Tetragonal LaHgBiO from first principles

This crystal was built from LaZnAsO (P4/nmm) by replacing Zn by Hg, then replacing As by Bi.

How was it computed?
Structure relaxed by r2SCAN in our DFT code. Also run on that structure: LDA (VASP). Relaxed separately: PBEsol (our DFT code) and SCAN+rVV10 (VASP).

Computing times, on virtual CPUs of a shared AMD EPYC server
Method | k-points | One run
r2SCAN (our DFT code) | 9×9×4 | 70 s on 1 CPU
r2SCAN (VASP) | 9×9×4 | not given
PBEsol (our DFT code) | 9×9×4 | 37 s on 1 CPU
LDA (VASP) | 9×9×4 | not given
r2SCAN+rVV10 (VASP) | 9×9×4 | not given
SCAN+rVV10 (VASP) | 9×9×4 | not given
HSE06 (our DFT code) | 9×9×4 | 52 s on 8 CPUs
One run is the wall time to compute the 8-atom cell from scratch, at fixed geometry with those k-points, plus any analysis of its bands, orbitals and charges, which differs between methods.

A machine-learned potential finds that this structure, once disturbed, distorts and gains at least 123 meV per atom. SCAN+rVV10 is the meta-GGA SCAN with nonlocal correlation for dispersion forces. The density of states is a broadened average over interpolated bands, and can be 20% or more from the value at the Fermi level itself.

Where are the atoms?
The crystal is tetragonal (P4/nmm). Its primitive cell in POSCAR format:
LaHgBiO
1.0
4.3956 0 0
0 4.3956 0
0 0 10.0296
O Hg Bi La
2 2 2 2
Direct
0 0 0.5
0.5 0.5 0.5
0 0 0
0.5 0.5 0
0.5 0 0.7952
0 0.5 0.2048
0.5 0 0.3919
0 0.5 0.6081

What is known of its stability?
At 0 K, r2SCAN finds no imaginary vibration at the zone centre, though PBEsol finds almost no stiffness against one strain.

What does the calculation predict?
Method | Formation energy (eV/atom) | Volume per atom (Å³) | Density of states at E_F (states/eV per atom) | Highest phonon at Γ (cm⁻¹)
r2SCAN | −1.683 | 24.22 | 0.13 | 332
PBEsol | −1.580 | 23.31 | 0.22 | 329
SCAN+rVV10 | −1.749 | 23.49 | 0.12 | n/a
LDA | n/a | n/a | 0.26 | n/a

It has no band gap in r2SCAN, and the states at the Fermi level are mainly Bi p and Hg s. The machine-learned potential MACE-MPA-0 has no result, as it relaxes the crystal to another structure.